Relaxed structures: Cs3SeO4F

In Cs3SeO4F, every Se atom was replaced by S or Te. Each began in the structure of Cs3SeO4F, and the atoms and the lattice relaxed within its symmetry.

Cs3SeO4F (I4/mcm), relaxed in r2SCAN (VASP):
{"group": "I4/mcm", "cell": {"a": 8.118, "c": 12.281}, "sites": [["Cs", "4a", 0, 0, 0.25], ["Cs", "8h", 0.191, 0.309, 0.5], ["F", "4c", 0, 0, 0], ["O", "16l", 0.1174, 0.3826, 0.1712], ["Se", "4b", 0, 0.5, 0.25]]}

Cs3SeO4F (I4/mcm), relaxed in vdW-DF-cx (SIESTA):
{"group": "I4/mcm", "cell": {"a": 7.931, "c": 12.224}, "sites": [["Cs", "4a", 0, 0, 0.25], ["Cs", "8h", 0.1839, 0.3161, 0.5], ["F", "4c", 0, 0, 0], ["O", "16l", 0.1236, 0.3764, 0.1681], ["Se", "4b", 0, 0.5, 0.25]]}

Cs3SO4F (I4/mcm), relaxed in PBEsol (GPAW):
{"group": "I4/mcm", "cell": {"a": 7.943, "c": 11.82}, "sites": [["Cs", "4a", 0, 0, 0.25], ["Cs", "8h", 0.1894, 0.3106, 0.5], ["F", "4c", 0, 0, 0], ["O", "16l", 0.1087, 0.3913, 0.1766], ["S", "4b", 0, 0.5, 0.25]]}

Cs3SO4F (I4/mcm), relaxed in HSE06 (VASP):
{"group": "I4/mcm", "cell": {"a": 8.104, "c": 11.968}, "sites": [["Cs", "4a", 0, 0, 0.25], ["Cs", "8h", 0.1914, 0.3086, 0.5], ["F", "4c", 0, 0, 0], ["O", "16l", 0.1049, 0.3951, 0.1786], ["S", "4b", 0, 0.5, 0.25]]}

Cs3SO4F (I4/mcm), relaxed in vdW-DF-cx (SIESTA):
{"group": "I4/mcm", "cell": {"a": 7.796, "c": 11.868}, "sites": [["Cs", "4a", 0, 0, 0.25], ["Cs", "8h", 0.1823, 0.3177, 0.5], ["F", "4c", 0, 0, 0], ["O", "16l", 0.1123, 0.3877, 0.176], ["S", "4b", 0, 0.5, 0.25]]}

Cs3TeO4F (I4/mcm), relaxed in PBEsol (GPAW) (doubtful: two programs disagree under PBEsol):
{"group": "I4/mcm", "cell": {"a": 8.072, "c": 12.749}, "sites": [["Cs", "4a", 0, 0, 0.25], ["Cs", "8h", 0.1913, 0.3087, 0.5], ["F", "4c", 0, 0, 0], ["O", "16l", 0.1289, 0.3711, 0.165], ["Te", "4b", 0, 0.5, 0.25]]}

Cs3TeO4F (I4/mcm), relaxed in HSE06 (VASP):
{"group": "I4/mcm", "cell": {"a": 8.269, "c": 12.935}, "sites": [["Cs", "4a", 0, 0, 0.25], ["Cs", "8h", 0.1963, 0.3037, 0.5], ["F", "4c", 0, 0, 0], ["O", "16l", 0.125, 0.375, 0.167], ["Te", "4b", 0, 0.5, 0.25]]}
